Relaxed structures: Pd2AuZn

In Pd2AuZn, one Au atom in 8 was replaced by Cu or Hg. All runs used one cell of 32 atoms, in which the atoms and the lattice relaxed.

Pd2AuZn (P4/mmm), relaxed in r2SCAN (our DFT code):
{"group": "P4/mmm", "cell": {"a": 2.96, "c": 6.872}, "sites": [["Au", "1c", 0.5, 0.5, 0], ["Pd", "2g", 0, 0, 0.2785], ["Zn", "1d", 0.5, 0.5, 0.5]]}

Pd2AuZn (P4/mmm), relaxed in PBEsol (our DFT code):
{"group": "P4/mmm", "cell": {"a": 2.919, "c": 6.903}, "sites": [["Au", "1c", 0.5, 0.5, 0], ["Pd", "2g", 0, 0, 0.2764], ["Zn", "1d", 0.5, 0.5, 0.5]]}

Pd2AuZn (P4/mmm), relaxed in SG4 (VASP):
{"group": "P4/mmm", "cell": {"a": 2.919, "c": 6.9}, "sites": [["Au", "1c", 0.5, 0.5, 0], ["Pd", "2g", 0, 0, 0.2753], ["Zn", "1d", 0.5, 0.5, 0.5]]}

Pd2AuZn (P4/mmm), relaxed in r2SCAN+SOC (our DFT code):
{"group": "P4/mmm", "cell": {"a": 2.948, "c": 6.906}, "sites": [["Au", "1c", 0.5, 0.5, 0], ["Pd", "2g", 0, 0, 0.2778], ["Zn", "1d", 0.5, 0.5, 0.5]]}

Pd2AuZn (P4/mmm), relaxed in HISS (our DFT code):
{"group": "P4/mmm", "cell": {"a": 2.999, "c": 6.741}, "sites": [["Au", "1c", 0.5, 0.5, 0], ["Pd", "2g", 0, 0, 0.2786], ["Zn", "1d", 0.5, 0.5, 0.5]]}

Pd2AuZn (P4/mmm), relaxed in HSE06 (our DFT code):
{"group": "P4/mmm", "cell": {"a": 3.0, "c": 6.761}, "sites": [["Au", "1c", 0.5, 0.5, 0], ["Pd", "2g", 0, 0, 0.2778], ["Zn", "1d", 0.5, 0.5, 0.5]]}

Cu substituting for Au in Pd2AuZn (P4/mmm), 1 in 8, relaxed in r2SCAN (our DFT code):
{"group": "I4/mmm", "cell": {"a": 8.348, "c": 13.68}, "sites": [["Au", "2b", 0, 0, 0.5], ["Au", "4c", 0, 0.5, 0], ["Au", "8h", 0.2466, 0.2466, 0], ["Cu", "2a", 0, 0, 0], ["Pd", "16n", 0, 0.2462, 0.1375], ["Pd", "16n", 0, 0.2507, 0.3614], ["Zn", "4d", 0, 0.5, 0.25], ["Zn", "4e", 0, 0, 0.2508], ["Zn", "8f", 0.25, 0.25, 0.25]]}

Cu substituting for Au in Pd2AuZn (P4/mmm), 1 in 8, relaxed in PBEsol (our DFT code):
{"group": "I4/mmm", "cell": {"a": 8.239, "c": 13.726}, "sites": [["Au", "2b", 0, 0, 0.5], ["Au", "4c", 0, 0.5, 0], ["Au", "8h", 0.247, 0.247, 0], ["Cu", "2a", 0, 0, 0], ["Pd", "16n", 0, 0.2464, 0.1365], ["Pd", "16n", 0, 0.2507, 0.3625], ["Zn", "4d", 0, 0.5, 0.25], ["Zn", "4e", 0, 0, 0.2508], ["Zn", "8f", 0.25, 0.25, 0.25]]}

Cu substituting for Au in Pd2AuZn (P4/mmm), 1 in 8, relaxed in SG4 (VASP):
{"group": "I4/mmm", "cell": {"a": 8.244, "c": 13.713}, "sites": [["Au", "2b", 0, 0, 0.5], ["Au", "4c", 0, 0.5, 0], ["Au", "8h", 0.2472, 0.2472, 0], ["Cu", "2a", 0, 0, 0], ["Pd", "16n", 0, 0.2465, 0.136], ["Pd", "16n", 0, 0.2506, 0.363], ["Zn", "4d", 0, 0.5, 0.25], ["Zn", "4e", 0, 0, 0.2508], ["Zn", "8f", 0.25, 0.25, 0.25]]}

Cu substituting for Au in Pd2AuZn (P4/mmm), 1 in 8, relaxed in r2SCAN+SOC (our DFT code):
{"group": "I4/mmm", "cell": {"a": 8.322, "c": 13.724}, "sites": [["Au", "2b", 0, 0, 0.5], ["Au", "4c", 0, 0.5, 0], ["Au", "8h", 0.2468, 0.2468, 0], ["Cu", "2a", 0, 0, 0], ["Pd", "16n", 0, 0.2465, 0.1371], ["Pd", "16n", 0, 0.2506, 0.3617], ["Zn", "4d", 0, 0.5, 0.25], ["Zn", "4e", 0, 0, 0.2507], ["Zn", "8f", 0.25, 0.25, 0.25]]}

Cu substituting for Au in Pd2AuZn (P4/mmm), 1 in 8, relaxed in HISS (our DFT code):
{"group": "I4/mmm", "cell": {"a": 8.488, "c": 13.341}, "sites": [["Au", "2b", 0, 0, 0.5], ["Au", "4c", 0, 0.5, 0], ["Au", "8h", 0.2486, 0.2486, 0], ["Cu", "2a", 0, 0, 0], ["Pd", "16n", 0, 0.2464, 0.1372], ["Pd", "16n", 0, 0.2507, 0.3609], ["Zn", "4d", 0, 0.5, 0.25], ["Zn", "4e", 0, 0, 0.2504], ["Zn", "8f", 0.25, 0.25, 0.25]]}

Cu substituting for Au in Pd2AuZn (P4/mmm), 1 in 8, relaxed in HSE06 (our DFT code):
{"group": "I4/mmm", "cell": {"a": 8.49, "c": 13.382}, "sites": [["Au", "2b", 0, 0, 0.5], ["Au", "4c", 0, 0.5, 0], ["Au", "8h", 0.2483, 0.2483, 0], ["Cu", "2a", 0, 0, 0], ["Pd", "16n", 0, 0.2463, 0.1369], ["Pd", "16n", 0, 0.2506, 0.3614], ["Zn", "4d", 0, 0.5, 0.25], ["Zn", "4e", 0, 0, 0.2505], ["Zn", "8f", 0.25, 0.25, 0.25]]}

Hg substituting for Au in Pd2AuZn (P4/mmm), 1 in 8, relaxed in r2SCAN (our DFT code):
{"group": "I4/mmm", "cell": {"a": 8.37, "c": 13.818}, "sites": [["Au", "2b", 0, 0, 0.5], ["Au", "4c", 0, 0.5, 0], ["Au", "8h", 0.2476, 0.2476, 0.5], ["Hg", "2a", 0, 0, 0], ["Pd", "16n", 0, 0.2499, 0.3604], ["Pd", "16n", 0, 0.251, 0.1391], ["Zn", "4d", 0, 0.5, 0.25], ["Zn", "4e", 0, 0, 0.25], ["Zn", "8f", 0.25, 0.25, 0.25]]}

Hg substituting for Au in Pd2AuZn (P4/mmm), 1 in 8, relaxed in PBEsol (our DFT code):
{"group": "I4/mmm", "cell": {"a": 8.276, "c": 13.808}, "sites": [["Au", "2b", 0, 0, 0.5], ["Au", "4c", 0, 0.5, 0], ["Au", "8h", 0.2477, 0.2477, 0.5], ["Hg", "2a", 0, 0, 0], ["Pd", "16n", 0, 0.2498, 0.3614], ["Pd", "16n", 0, 0.2511, 0.1381], ["Zn", "4d", 0, 0.5, 0.25], ["Zn", "4e", 0, 0, 0.2499], ["Zn", "8f", 0.25, 0.25, 0.25]]}

Hg substituting for Au in Pd2AuZn (P4/mmm), 1 in 8, relaxed in SG4 (VASP):
{"group": "I4/mmm", "cell": {"a": 8.277, "c": 13.812}, "sites": [["Au", "2b", 0, 0, 0.5], ["Au", "4c", 0, 0.5, 0], ["Au", "8h", 0.2476, 0.2476, 0.5], ["Hg", "2a", 0, 0, 0], ["Pd", "16n", 0, 0.2497, 0.3619], ["Pd", "16n", 0, 0.2514, 0.1378], ["Zn", "4d", 0, 0.5, 0.25], ["Zn", "4e", 0, 0, 0.2498], ["Zn", "8f", 0.25, 0.25, 0.25]]}

Hg substituting for Au in Pd2AuZn (P4/mmm), 1 in 8, relaxed in r2SCAN+SOC (our DFT code):
{"group": "I4/mmm", "cell": {"a": 8.342, "c": 13.865}, "sites": [["Au", "2b", 0, 0, 0.5], ["Au", "4c", 0, 0.5, 0], ["Au", "8h", 0.2474, 0.2474, 0.5], ["Hg", "2a", 0, 0, 0], ["Pd", "16n", 0, 0.2498, 0.3607], ["Pd", "16n", 0, 0.251, 0.1387], ["Zn", "4d", 0, 0.5, 0.25], ["Zn", "4e", 0, 0, 0.2499], ["Zn", "8f", 0.25, 0.25, 0.25]]}

Hg substituting for Au in Pd2AuZn (P4/mmm), 1 in 8, relaxed in HISS (our DFT code):
{"group": "I4/mmm", "cell": {"a": 8.447, "c": 13.644}, "sites": [["Au", "2b", 0, 0, 0.5], ["Au", "4c", 0, 0.5, 0], ["Au", "8h", 0.2475, 0.2475, 0.5], ["Hg", "2a", 0, 0, 0], ["Pd", "16n", 0, 0.2502, 0.3603], ["Pd", "16n", 0, 0.2503, 0.1389], ["Zn", "4d", 0, 0.5, 0.25], ["Zn", "4e", 0, 0, 0.2506], ["Zn", "8f", 0.25, 0.25, 0.25]]}

Hg substituting for Au in Pd2AuZn (P4/mmm), 1 in 8, relaxed in HSE06 (our DFT code):
{"group": "I4/mmm", "cell": {"a": 8.454, "c": 13.677}, "sites": [["Au", "2b", 0, 0, 0.5], ["Au", "4c", 0, 0.5, 0], ["Au", "8h", 0.2475, 0.2475, 0.5], ["Hg", "2a", 0, 0, 0], ["Pd", "16n", 0, 0.2501, 0.3608], ["Pd", "16n", 0, 0.2506, 0.1385], ["Zn", "4d", 0, 0.5, 0.25], ["Zn", "4e", 0, 0, 0.2505], ["Zn", "8f", 0.25, 0.25, 0.25]]}
